Relaxed structures: MnCu

In MnCu, every Cu atom was replaced by Ag or Au. Each began in the structure of MnCu, and the atoms and the lattice relaxed within its symmetry.

MnAu (R-3m), spin-polarized, not the ground state, relaxed in PBEsol (GPAW):
{"group": "R-3m", "cell": {"a": 2.943, "c": 12.857}, "sites": [["Au", "3b", 0, 0, 0.5], ["Mn", "3a", 0, 0, 0]]}

MnAg (R-3m), held on the lattice of MnCu, spin-polarized, relaxed in PBEsol (GPAW):
{"group": "R-3m", "cell": {"a": 2.442, "c": 12.722}, "sites": [["Ag", "3b", 0, 0, 0.5], ["Mn", "3a", 0, 0, 0]]}
